Relaxed structures: Ga3Al2As2Sb3

In Ga3Al2As2Sb3, every As atom was replaced by N or P. Each began in the structure of Ga3Al2As2Sb3, and the atoms and the lattice relaxed within its symmetry.

Ga3Al2P2Sb3 (Cm), held on the lattice of Ga3Al2As2Sb3, relaxed in PBEsol (VASP):
{"group": "Cm", "cell": {"a": 21.829, "b": 4.212, "c": 5.942, "beta": 105.77}, "sites": [["Al", "2a", 0.0002, 0, 0.9674], ["Al", "2a", 0.3996, 0, 0.4241], ["Ga", "2a", 0.0897, 0.5, 0.6065], ["Ga", "2a", 0.2111, 0, 0.2296], ["Ga", "2a", 0.2993, 0.5, 0.772], ["P", "2a", 0.3039, 0, 0.5564], ["P", "2a", 0.496, 0, 0.7464], ["Sb", "2a", 0.1007, 0, 0.3494], ["Sb", "2a", 0.1995, 0.5, 0.9502], ["Sb", "2a", 0.3999, 0.5, 0.1481]]}
